Relaxed structures: Cu2GeTe3

Films of Cu2GeTe3 with (010) faces were cut to different thicknesses. Each has the bulk's composition, and bare surfaces. The in-plane lattice was held at the bulk's, and all atoms relaxed.

The (010) surface of Cu2GeTe3 (Imm2), 6.3 Å film, relaxed in r2SCAN:
6
Lattice="4.2888 0 0 0 5.9302 0 0 0 17.3716" pbc="T T F"
Te 2.144 1.362 6.414
Cu 0 0.219 7.046
Ge 2.144 2.608 8.686
Te 0 4.272 8.686
Cu 0 0.219 10.326
Te 2.144 1.362 10.957

The (010) surface of Cu2GeTe3 (Imm2), 6.3 Å film, relaxed in PBEsol:
6
Lattice="4.2691 0 0 0 5.8618 0 0 0 17.3716" pbc="T T F"
Te 2.135 1.335 6.41
Cu 0 0.227 7.055
Ge 2.135 2.572 8.686
Te 0 4.229 8.686
Cu 0 0.227 10.317
Te 2.135 1.335 10.962

The (010) surface of Cu2GeTe3 (Imm2), 12.6 Å film, relaxed in r2SCAN:
12
Lattice="4.2888 0 0 0 5.9302 0 0 0 23.6486" pbc="T T F"
Te 2.144 1.431 6.403
Cu 0 0.32 7.065
Ge 2.144 2.716 8.636
Te 0 4.367 8.693
Te 2.144 1.293 10.846
Cu 0 5.843 10.794
Te 0 4.258 12.803
Cu 2.144 2.878 12.855
Te 2.144 1.402 14.955
Ge 0 5.681 15.013
Cu 2.144 3.285 16.584
Te 0 4.396 17.246

The (010) surface of Cu2GeTe3 (Imm2), 12.6 Å film, relaxed in PBEsol:
12
Lattice="4.2691 0 0 0 5.8618 0 0 0 23.6486" pbc="T T F"
Te 2.135 1.407 6.426
Cu 0 0.335 7.103
Ge 2.135 2.684 8.663
Te 0 4.326 8.719
Cu 0 5.775 10.797
Te 2.135 1.259 10.876
Te 0 4.19 12.773
Cu 2.135 2.845 12.851
Te 2.135 1.395 14.929
Ge 0 5.615 14.986
Cu 2.135 3.266 16.545
Te 0 4.338 17.223

The (010) surface of Cu2GeTe3 (Imm2), 18.8 Å film, relaxed in r2SCAN:
18
Lattice="4.2888 0 0 0 5.9302 0 0 0 29.9256" pbc="T T F"
Te 2.144 1.453 6.38
Cu 0 0.341 7.042
Ge 2.144 2.737 8.612
Te 0 4.385 8.668
Te 2.144 1.32 10.827
Cu 0 5.87 10.758
Cu 2.144 2.91 12.833
Te 0 4.297 12.782
Te 2.144 1.474 14.963
Ge 0 5.742 14.963
Cu 2.144 2.91 17.093
Te 0 4.297 17.143
Te 2.144 1.32 19.099
Cu 0 5.87 19.167
Ge 2.144 2.737 21.314
Te 0 4.385 21.258
Cu 0 0.341 22.884
Te 2.144 1.453 23.546

The (010) surface of Cu2GeTe3 (Imm2), 18.8 Å film, relaxed in PBEsol:
18
Lattice="4.2691 0 0 0 5.8618 0 0 0 29.9256" pbc="T T F"
Te 2.135 1.427 6.429
Cu 0 0.354 7.106
Ge 2.135 2.704 8.665
Te 0 4.343 8.719
Cu 0 5.802 10.786
Te 2.135 1.287 10.88
Cu 2.135 2.88 12.849
Te 0 4.233 12.781
Te 2.135 1.478 14.963
Ge 0 5.682 14.963
Cu 2.135 2.88 17.077
Te 0 4.233 17.145
Te 2.135 1.287 19.045
Cu 0 5.802 19.14
Te 0 4.343 21.207
Ge 2.135 2.704 21.261
Cu 0 0.354 22.82
Te 2.135 1.427 23.497
